Computed properties of Ti2Si3C5 (R3m)

This crystal was derived from Ge2Si3C5 (R3m; itself made from Si by substitution) by replacing Ge by Sn, then replacing Sn by Ti.

Method
rev-vdW-DF2: plane-wave DFT (VASP), gave the structure

Computing times, on virtual CPUs of a shared server
Method | k-points | One run
rev-vdW-DF2 (VASP) | 11×11×11 | 3.6 min on 6 CPUs
r2SCAN (VASP) | 11×11×11 | 4.7 min on 4 CPUs
One run is the wall time to compute the 10-atom cell from scratch, at fixed geometry with those k-points, plus any analysis of its bands, orbitals and charges, which differs between methods.

A machine-learned potential finds that this structure, once disturbed, distorts and gains at least 150 meV per atom. The density of states is a broadened average over interpolated bands, and can be 20% or more from the value at the Fermi level itself. The formation energy's elemental references include diamond-cubic C.

Properties
Method | Formation energy (eV/atom) | Volume per atom (Å³) | Density of states at E_F (states/eV per atom)
rev-vdW-DF2 | 0.288 | 11.45 | 0.34

It has no band gap in rev-vdW-DF2, and the states at the Fermi level are mainly Ti d.

Stability
In rev-vdW-DF2 it is unstable against its elements.

Structure
data_Ti2Si3C5
_symmetry_space_group_name_H-M 'R3m'
_symmetry_Int_Tables_number 160
_cell_length_a 2.981
_cell_length_b 2.981
_cell_length_c 44.655
_cell_angle_alpha 90
_cell_angle_beta 90
_cell_angle_gamma 120
loop_
_atom_site_label
_atom_site_fract_x
_atom_site_fract_y
_atom_site_fract_z
C1 0 0 0.2942
C2 0 0 0.9046
C3 0 0 0.1395
C4 0 0 0.7601
C5 0 0 0.1057
Si1 0 0 0.9471
Si2 0 0 0.4904
Si3 0 0 0.7179
Ti1 0 0 0.5508
Ti2 0 0 0.3397